Crystal record: NdYCo8Ga2 (P6/mmm)

The starting structure is that of YFeCo3B (P6/mmm), with the Y on one of its sites replaced by Nd, Fe replaced by Co, and B replaced by Ga.

Method
VASP relaxed the atoms and the lattice in PBE, with PBE PAW potentials (Co, Ga_d, Y_sv, Nd_3), a 520 eV cutoff, Gaussian smearing of 0.1 eV and 6×6×2 k-points along the computed cell's own vectors. The spins are collinear and spin–orbit coupling is left out, so no moment has an orbital part. An atom's moment is the part within a sphere round it, so the atoms' moments needn't add up to the cell's. In a test, such moments on V to Ni lay typically 0.2 to 0.4 μB from measured ordered moments. In a test, a search of spin orders like the one below ended with antiparallel spins for three in four known antiferromagnets, and with parallel ones for seven in eight ferromagnets.

Computing times, on virtual CPUs of a shared server
Method | k-points | Work | Runs | Total CPU time
PBE (VASP) | 6×6×2 | 1 cell of 24 atoms, relaxed | 8 | 11 h
A total includes any relaxation, mostly from another method's geometry, and further runs for band edges, spin states, other properties or references, whose cells and meshes can differ.

The 4f electrons of Nd are frozen in the core, as in Nd³⁺, so no computed moment includes theirs. By Hund's rules the free ion has 3.27 μB, from spin and orbit together, and a crystal's field can lower that. The PBE formation energy is against the pure elements, each relaxed by the same method, and has no fitted corrections. In a test on known compounds, such values lay typically 0.05 eV per atom from measured enthalpies, and over 0.18 in one case of ten. It doesn't show whether the crystal is stable against other compounds.

Structure
The crystal is hexagonal (P6/mmm). Its 24-atom cell in JSON:
{"lattice_angstrom": [[5.1326, 0.0, 0.0], [-2.5663, 4.445, 0.0], [0.0, 0.0, 15.3809]], "species": ["Co", "Co", "Co", "Co", "Co", "Co", "Co", "Co", "Co", "Co", "Co", "Co", "Co", "Co", "Co", "Co", "Ga", "Ga", "Ga", "Ga", "Y", "Y", "Nd", "Nd"], "fractional": [[0.6667, 0.3333, 0.0], [0.3333, 0.6667, 0.0], [0.5, 0.5, 0.3791], [0.5, 0.0, 0.3791], [0.0, 0.5, 0.3791], [0.5, 0.5, 0.1209], [0.5, 0.0, 0.1209], [0.0, 0.5, 0.1209], [0.6667, 0.3333, 0.5], [0.3333, 0.6667, 0.5], [0.5, 0.5, 0.8791], [0.5, 0.0, 0.8791], [0.0, 0.5, 0.8791], [0.5, 0.5, 0.6209], [0.5, 0.0, 0.6209], [0.0, 0.5, 0.6209], [0.6667, 0.3333, 0.25], [0.3333, 0.6667, 0.25], [0.6667, 0.3333, 0.75], [0.3333, 0.6667, 0.75], [0.0, 0.0, 0.0], [0.0, 0.0, 0.5], [0.0, 0.0, 0.25], [0.0, 0.0, 0.75]]}

Spin moments in μB, without the 4f electrons of Nd, in the same order of atoms:
PBE: 1.56 1.56 −1.26 −1.26 −1.26 1.26 1.26 1.26 −1.56 −1.56 1.26 1.26 1.26 −1.26 −1.26 −1.26 0.00 0.00 0.00 0.00 −0.30 0.30 0.00 0.00

Results
Net spin moment of the 24-atom cell, without the 4f electrons of Nd: PBE gives 0.00 μB
Formation energy: PBE gives −0.204 eV/atom
Volume: PBE gives 14.62 Å³ per atom

In PBE the state given has antiparallel spins that cancel, and no gap or one of under 0.1 eV. Its spins started with sizes of 2.5 μB on Co. The cell was doubled to hold this order. The crystal was first relaxed from a start with parallel spins, and two other patterns of signs were then tried at that geometry. The lower lay 18 meV per atom of Co below the first state, so it was relaxed in its turn and is the one given. The first had parallel spins, with a net moment of 17.96 μB for this cell. An order that wasn't tried may lie lower. The relaxation kept the symmetry of the atoms and their starting spins. Any distortions of under 0.02 Å were then averaged out.